Relaxed structures: HfZrTi2N4

In HfZrTi2N4, one Zr atom in 4 was replaced by Nb, Mo or W. All runs used one cell of 32 atoms, in which the atoms and the lattice relaxed.

Nb substituting for Zr in HfZrTi2N4 (Pmmm), 1 in 4, relaxed in PBEsol:
{"group": "Fmmm", "cell": {"a": 8.736, "b": 12.395, "c": 12.409}, "sites": [["Hf", "8c", 0, 0.25, 0.25], ["Hf", "8i", 0, 0, 0.2514], ["N", "8d", 0.25, 0, 0.25], ["N", "8e", 0.25, 0.25, 0], ["N", "8f", 0.25, 0.25, 0.25], ["N", "8g", 0.2481, 0, 0.5], ["N", "16m", 0, 0.1246, 0.3731], ["N", "16m", 0, 0.125, 0.127], ["Nb", "4b", 0, 0, 0.5], ["Ti", "32p", 0.249, 0.1241, 0.3779], ["Zr", "4a", 0, 0, 0], ["Zr", "8h", 0, 0.2483, 0.5]]}

Mo substituting for Zr in HfZrTi2N4 (Pmmm), 1 in 4, relaxed in PBEsol:
{"group": "Fmmm", "cell": {"a": 8.722, "b": 12.371, "c": 12.393}, "sites": [["Hf", "8c", 0, 0.25, 0.25], ["Hf", "8i", 0, 0, 0.252], ["Mo", "4b", 0, 0, 0.5], ["N", "8d", 0.25, 0, 0.25], ["N", "8e", 0.25, 0.25, 0], ["N", "8f", 0.25, 0.25, 0.25], ["N", "8g", 0.2476, 0, 0.5], ["N", "16m", 0, 0.1245, 0.3732], ["N", "16m", 0, 0.1251, 0.127], ["Ti", "32p", 0.2494, 0.1238, 0.3782], ["Zr", "4a", 0, 0, 0], ["Zr", "8h", 0, 0.2478, 0.5]]}

W substituting for Zr in HfZrTi2N4 (Pmmm), 1 in 4, relaxed in PBEsol:
{"group": "Fmmm", "cell": {"a": 8.72, "b": 12.371, "c": 12.39}, "sites": [["Hf", "8c", 0, 0.25, 0.25], ["Hf", "8i", 0, 0, 0.2516], ["N", "8d", 0.25, 0, 0.25], ["N", "8e", 0.25, 0.25, 0], ["N", "8f", 0.25, 0.25, 0.25], ["N", "8g", 0.2459, 0, 0.5], ["N", "16m", 0, 0.1237, 0.374], ["N", "16m", 0, 0.125, 0.127], ["Ti", "32p", 0.2497, 0.1246, 0.3778], ["W", "4b", 0, 0, 0.5], ["Zr", "4a", 0, 0, 0], ["Zr", "8h", 0, 0.2481, 0.5]]}
